Relaxed structures: Y2HfTiO7

Hydrostatic pressure was applied to Y2HfTiO7. The atoms and the lattice relaxed at each pressure.

Y2HfTiO7 (Cm), unstable to distortion according to a learned potential, relaxed in r2SCAN:
{"group": "Cm", "cell": {"a": 25.732, "b": 3.734, "c": 5.786, "beta": 93.7}, "sites": [["Hf", "2a", 0.0655, 0, 0.2975], ["Hf", "2a", 0.1614, 0, 0.8031], ["O", "2a", 0.0182, 0, 0.57], ["O", "2a", 0.0386, 0.5, 0.2276], ["O", "2a", 0.0836, 0, 0.9616], ["O", "2a", 0.1335, 0, 0.4426], ["O", "2a", 0.135, 0.5, 0.7777], ["O", "2a", 0.2034, 0, 0.1103], ["O", "2a", 0.2278, 0, 0.6238], ["O", "2a", 0.2819, 0.5, 0.0435], ["O", "2a", 0.3011, 0.5, 0.5045], ["O", "2a", 0.3558, 0, 0.1936], ["O", "2a", 0.3705, 0.5, 0.8633], ["O", "2a", 0.4107, 0.5, 0.4203], ["O", "2a", 0.4513, 0, 0.708], ["O", "2a", 0.4731, 0.5, 0.0472], ["Ti", "2a", 0.3402, 0.5, 0.2583], ["Ti", "2a", 0.4336, 0.5, 0.7636], ["Y", "2a", 0.0432, 0.5, 0.8243], ["Y", "2a", 0.2174, 0.5, 0.3303], ["Y", "2a", 0.3037, 0, 0.8182], ["Y", "2a", 0.4501, 0, 0.302]]}

Y2HfTiO7 (Cm), at 2.5 GPa, relaxed in r2SCAN:
{"group": "Cm", "cell": {"a": 25.52, "b": 3.715, "c": 5.755, "beta": 93.35}, "sites": [["Hf", "2a", 0.0664, 0, 0.2993], ["Hf", "2a", 0.1612, 0, 0.801], ["O", "2a", 0.0186, 0, 0.5733], ["O", "2a", 0.0391, 0.5, 0.2306], ["O", "2a", 0.0842, 0, 0.962], ["O", "2a", 0.134, 0.5, 0.765], ["O", "2a", 0.1356, 0, 0.4339], ["O", "2a", 0.2039, 0, 0.1041], ["O", "2a", 0.2281, 0, 0.6203], ["O", "2a", 0.2812, 0.5, 0.047], ["O", "2a", 0.3008, 0.5, 0.5096], ["O", "2a", 0.3558, 0, 0.1962], ["O", "2a", 0.3703, 0.5, 0.8675], ["O", "2a", 0.4108, 0.5, 0.422], ["O", "2a", 0.4511, 0, 0.7087], ["O", "2a", 0.474, 0.5, 0.0469], ["Ti", "2a", 0.3397, 0.5, 0.2604], ["Ti", "2a", 0.4335, 0.5, 0.7636], ["Y", "2a", 0.0425, 0.5, 0.826], ["Y", "2a", 0.216, 0.5, 0.3327], ["Y", "2a", 0.3032, 0, 0.82], ["Y", "2a", 0.45, 0, 0.301]]}

Y2HfTiO7 (Cm), at 2.5 GPa, relaxed in PBE:
{"group": "Cm", "cell": {"a": 25.765, "b": 3.712, "c": 5.841, "beta": 93.87}, "sites": [["Hf", "2a", 0.067, 0, 0.3025], ["Hf", "2a", 0.1615, 0, 0.8023], ["O", "2a", 0.0204, 0, 0.575], ["O", "2a", 0.0384, 0.5, 0.2295], ["O", "2a", 0.0842, 0, 0.9675], ["O", "2a", 0.1333, 0.5, 0.768], ["O", "2a", 0.1364, 0, 0.4368], ["O", "2a", 0.2033, 0, 0.1081], ["O", "2a", 0.2282, 0, 0.6266], ["O", "2a", 0.2816, 0.5, 0.0441], ["O", "2a", 0.3003, 0.5, 0.5027], ["O", "2a", 0.3563, 0, 0.1909], ["O", "2a", 0.3691, 0.5, 0.8555], ["O", "2a", 0.4107, 0.5, 0.421], ["O", "2a", 0.4518, 0, 0.706], ["O", "2a", 0.4717, 0.5, 0.0476], ["Ti", "2a", 0.3395, 0.5, 0.2598], ["Ti", "2a", 0.4329, 0.5, 0.7637], ["Y", "2a", 0.0428, 0.5, 0.8289], ["Y", "2a", 0.2164, 0.5, 0.332], ["Y", "2a", 0.3038, 0, 0.8198], ["Y", "2a", 0.4501, 0, 0.3029]]}

Y2HfTiO7 (Cm), at 5 GPa, relaxed in r2SCAN:
{"group": "Cm", "cell": {"a": 25.337, "b": 3.701, "c": 5.719, "beta": 92.9}, "sites": [["Hf", "2a", 0.067, 0, 0.2996], ["Hf", "2a", 0.1609, 0, 0.7964], ["O", "2a", 0.0186, 0, 0.5752], ["O", "2a", 0.0395, 0.5, 0.2323], ["O", "2a", 0.0846, 0, 0.9605], ["O", "2a", 0.1333, 0.5, 0.7518], ["O", "2a", 0.1374, 0, 0.4239], ["O", "2a", 0.2048, 0, 0.0945], ["O", "2a", 0.2283, 0, 0.614], ["O", "2a", 0.2807, 0.5, 0.0525], ["O", "2a", 0.3006, 0.5, 0.5165], ["O", "2a", 0.3559, 0, 0.2009], ["O", "2a", 0.37, 0.5, 0.8737], ["O", "2a", 0.4109, 0.5, 0.4251], ["O", "2a", 0.4508, 0, 0.7109], ["O", "2a", 0.4748, 0.5, 0.048], ["Ti", "2a", 0.3395, 0.5, 0.265], ["Ti", "2a", 0.4333, 0.5, 0.7655], ["Y", "2a", 0.0419, 0.5, 0.8263], ["Y", "2a", 0.2151, 0.5, 0.3326], ["Y", "2a", 0.3021, 0, 0.8245], ["Y", "2a", 0.4499, 0, 0.3015]]}

Y2HfTiO7 (Cm), at 5 GPa, relaxed in PBE:
{"group": "Cm", "cell": {"a": 25.556, "b": 3.696, "c": 5.802, "beta": 93.43}, "sites": [["Hf", "2a", 0.0676, 0, 0.3038], ["Hf", "2a", 0.1612, 0, 0.7997], ["O", "2a", 0.0203, 0, 0.5777], ["O", "2a", 0.0389, 0.5, 0.232], ["O", "2a", 0.0847, 0, 0.967], ["O", "2a", 0.1325, 0.5, 0.7563], ["O", "2a", 0.1381, 0, 0.4287], ["O", "2a", 0.2039, 0, 0.1012], ["O", "2a", 0.2284, 0, 0.6218], ["O", "2a", 0.2809, 0.5, 0.0481], ["O", "2a", 0.3002, 0.5, 0.5085], ["O", "2a", 0.3564, 0, 0.1937], ["O", "2a", 0.369, 0.5, 0.861], ["O", "2a", 0.4108, 0.5, 0.4232], ["O", "2a", 0.4515, 0, 0.7072], ["O", "2a", 0.4728, 0.5, 0.0477], ["Ti", "2a", 0.3392, 0.5, 0.262], ["Ti", "2a", 0.4328, 0.5, 0.7643], ["Y", "2a", 0.0422, 0.5, 0.83], ["Y", "2a", 0.2154, 0.5, 0.3332], ["Y", "2a", 0.3031, 0, 0.8217], ["Y", "2a", 0.45, 0, 0.3025]]}

Y2HfTiO7 (Cm), at 10 GPa, relaxed in r2SCAN:
{"group": "Cm", "cell": {"a": 24.997, "b": 3.683, "c": 5.639, "beta": 91.59}, "sites": [["Hf", "2a", 0.0678, 0, 0.2963], ["Hf", "2a", 0.1602, 0, 0.7795], ["O", "2a", 0.0188, 0, 0.577], ["O", "2a", 0.0405, 0.5, 0.2331], ["O", "2a", 0.0855, 0, 0.9521], ["O", "2a", 0.1324, 0.5, 0.7201], ["O", "2a", 0.1407, 0, 0.3969], ["O", "2a", 0.208, 0, 0.0629], ["O", "2a", 0.2287, 0, 0.5923], ["O", "2a", 0.2801, 0.5, 0.0715], ["O", "2a", 0.3004, 0.5, 0.5399], ["O", "2a", 0.3558, 0, 0.2184], ["O", "2a", 0.3698, 0.5, 0.8935], ["O", "2a", 0.4114, 0.5, 0.4344], ["O", "2a", 0.4503, 0, 0.7178], ["O", "2a", 0.4768, 0.5, 0.0515], ["Ti", "2a", 0.3394, 0.5, 0.2827], ["Ti", "2a", 0.4327, 0.5, 0.7728], ["Y", "2a", 0.0406, 0.5, 0.8241], ["Y", "2a", 0.2132, 0.5, 0.3293], ["Y", "2a", 0.2974, 0, 0.8411], ["Y", "2a", 0.4495, 0, 0.304]]}

Y2HfTiO7 (Cm), at 10 GPa, relaxed in PBE:
{"group": "Cm", "cell": {"a": 25.169, "b": 3.67, "c": 5.719, "beta": 91.77}, "sites": [["Hf", "2a", 0.0691, 0, 0.301], ["Hf", "2a", 0.16, 0, 0.7799], ["O", "2a", 0.0206, 0, 0.58], ["O", "2a", 0.0402, 0.5, 0.2335], ["O", "2a", 0.0857, 0, 0.9586], ["O", "2a", 0.1307, 0.5, 0.7186], ["O", "2a", 0.1422, 0, 0.3971], ["O", "2a", 0.2075, 0, 0.063], ["O", "2a", 0.2288, 0, 0.5967], ["O", "2a", 0.2801, 0.5, 0.0709], ["O", "2a", 0.3002, 0.5, 0.5332], ["O", "2a", 0.357, 0, 0.212], ["O", "2a", 0.368, 0.5, 0.8825], ["O", "2a", 0.4113, 0.5, 0.4356], ["O", "2a", 0.4508, 0, 0.7158], ["O", "2a", 0.4749, 0.5, 0.0521], ["Ti", "2a", 0.3396, 0.5, 0.2812], ["Ti", "2a", 0.4317, 0.5, 0.7739], ["Y", "2a", 0.0404, 0.5, 0.8287], ["Y", "2a", 0.2138, 0.5, 0.3284], ["Y", "2a", 0.2974, 0, 0.8409], ["Y", "2a", 0.4501, 0, 0.3078]]}
